Relaxed structures: SnSi2

Films of SnSi2 with (100) faces were cut to different thicknesses. Hydrogen caps every broken bond. The in-plane lattice was held at the bulk's, and all atoms relaxed.

The (100) surface of SnSi2 (Imma), 4.0 Å film, hydrogen-capped, relaxed in PBEsol:
24
Lattice="4.108 0 0 0 17.5143 0 0 0 17.6029" pbc="T T F"
H 3.081 4.528 6.273
H 1.027 12.987 6.273
H 1.027 1.184 6.442
H 3.081 16.33 6.442
H 1.027 7.224 6.837
H 3.081 10.291 6.837
Si 1.027 2.027 7.69
Sn 3.081 3.541 7.689
Sn 1.027 13.973 7.689
Si 3.081 15.487 7.69
Si 1.027 8.129 8.043
Si 3.081 9.385 8.043
Si 1.027 0.628 9.56
Si 3.081 16.886 9.56
Sn 3.081 5.216 9.914
Si 1.027 6.73 9.913
Si 3.081 10.785 9.913
Sn 1.027 12.298 9.914
H 1.027 1.533 10.765
H 3.081 15.981 10.765
H 1.027 7.573 11.161
H 3.081 9.941 11.161
H 3.081 4.23 11.33
H 1.027 13.285 11.33

The (100) surface of SnSi2 (Imma), 6.1 Å film, hydrogen-capped, relaxed in PBEsol:
30
Lattice="4.108 0 0 0 17.5143 0 0 0 19.6261" pbc="T T F"
H 3.081 4.257 6.146
H 1.027 13.258 6.146
H 1.027 0.979 6.699
H 1.027 7.214 6.701
H 3.081 10.301 6.701
H 3.081 16.535 6.699
Sn 3.081 3.446 7.671
Sn 1.027 14.068 7.671
Si 1.027 1.939 7.861
Si 1.027 8.128 7.901
Si 3.081 9.387 7.901
Si 3.081 15.575 7.861
Si 1.027 0.644 9.813
Sn 3.081 5.24 9.813
Si 1.027 6.776 9.813
Si 3.081 10.739 9.813
Sn 1.027 12.275 9.813
Si 3.081 16.87 9.813
Si 1.027 8.128 11.725
Si 3.081 9.387 11.725
Si 1.027 1.939 11.765
Si 3.081 15.575 11.765
Sn 3.081 3.446 11.955
Sn 1.027 14.068 11.955
H 1.027 0.979 12.927
H 1.027 7.214 12.925
H 3.081 10.301 12.925
H 3.081 16.535 12.927
H 3.081 4.257 13.48
H 1.027 13.258 13.48

The (100) surface of SnSi2 (Imma), 8.1 Å film, hydrogen-capped, relaxed in PBEsol:
36
Lattice="4.108 0 0 0 17.5143 0 0 0 21.6494" pbc="T T F"
H 3.081 4.079 6.06
H 1.027 13.435 6.06
H 1.027 7.208 6.7
H 3.081 10.306 6.7
H 1.027 0.865 6.804
H 3.081 16.649 6.804
Sn 3.081 3.367 7.634
Sn 1.027 14.147 7.634
Si 1.027 1.874 7.925
Si 1.027 8.131 7.894
Si 3.081 9.384 7.894
Si 3.081 15.64 7.925
Sn 3.081 5.227 9.714
Sn 1.027 12.287 9.714
Si 1.027 6.762 9.795
Si 3.081 10.752 9.795
Si 1.027 0.648 9.929
Si 3.081 16.866 9.929
Si 1.027 8.109 11.72
Si 3.081 9.405 11.72
Si 1.027 1.995 11.855
Sn 3.081 3.53 11.936
Sn 1.027 13.984 11.936
Si 3.081 15.519 11.855
Si 1.027 6.883 13.724
Si 3.081 10.631 13.724
Si 1.027 0.626 13.755
Si 3.081 16.888 13.755
Sn 3.081 5.39 14.015
Sn 1.027 12.124 14.015
H 1.027 7.892 14.845
H 3.081 9.622 14.845
H 1.027 1.549 14.95
H 3.081 15.966 14.95
H 3.081 4.678 15.59
H 1.027 12.836 15.59
